Cd2Mg4Se3S3 (P1)

Cd2Mg4Se3S3 was modelled from CdHg2Se3 (Cc) by replacing 50% of the Se by S in an ordered pattern, then replacing Hg by Mg.

How was it computed?
r2SCAN: meta-GGA DFT (VASP), gave the structure
HSE06: hybrid DFT (VASP), at the r2SCAN geometry
PBEsol: plane-wave DFT (GPAW), relaxed for itself

Computing times, on virtual CPUs of a shared Intel Xeon server
Method | k-points | One run
r2SCAN (VASP) | 4×4×4 | not given
r2SCAN (GPAW) | 4×4×4 | 14 min on 8 CPUs
PBEsol (GPAW) | 4×4×4 | 2.9 min on 4 CPUs
mBJ (VASP) | 4×4×4 | not given
HSE06 (VASP) | 2×2×2 | not given
M06-SX (VASP) | 2×2×2 | not given
One run is the wall time to compute the 12-atom cell from scratch, at fixed geometry with those k-points, plus any analysis of its bands, orbitals and charges, which differs between methods.

The formation energy's elemental references include the S8 molecule.

Where are the atoms?
The crystal is triclinic (P1). Its primitive cell in fractional coordinates:
a, b, c = 7.175, 7.184, 7.165 Å; α, β, γ = 99.61°, 99.52°, 119.95°
S 0.9666 0.8055 0.1298
S 0.8033 0.9694 0.6311
S 0.6303 0.1133 0.1294
Se 0.2803 0.4567 0.1159
Se 0.459 0.278 0.6175
Se 0.1128 0.6297 0.6305
Cd 0.4245 0.5951 0.5065
Cd 0.599 0.4168 0.0088
Mg 0.906 0.0713 0.995
Mg 0.0686 0.9157 0.4926
Mg 0.7533 0.2363 0.493
Mg 0.252 0.7679 0.0099

What is known of its stability?
At 0 K, the machine-learned potential PET-OMAD-S finds no imaginary vibration at the zone centre.

What does the calculation predict?
Property | r2SCAN | HSE06 | PBEsol
Band gap (eV) | 2.64 | 3.09 | 1.99
Formation energy (eV/atom) | −1.299 | n/a | −1.080
Volume per atom (Å³) | 25.15 | n/a | 24.86
Harmonic-mean electron mass (m_e) | 0.224 | n/a | 0.189
Harmonic-mean hole mass (m_e) | 0.70 | n/a | 0.56

In r2SCAN the gap is direct; the valence edge is mainly Se p; the conduction edge is mainly Cd s, Se s and S s.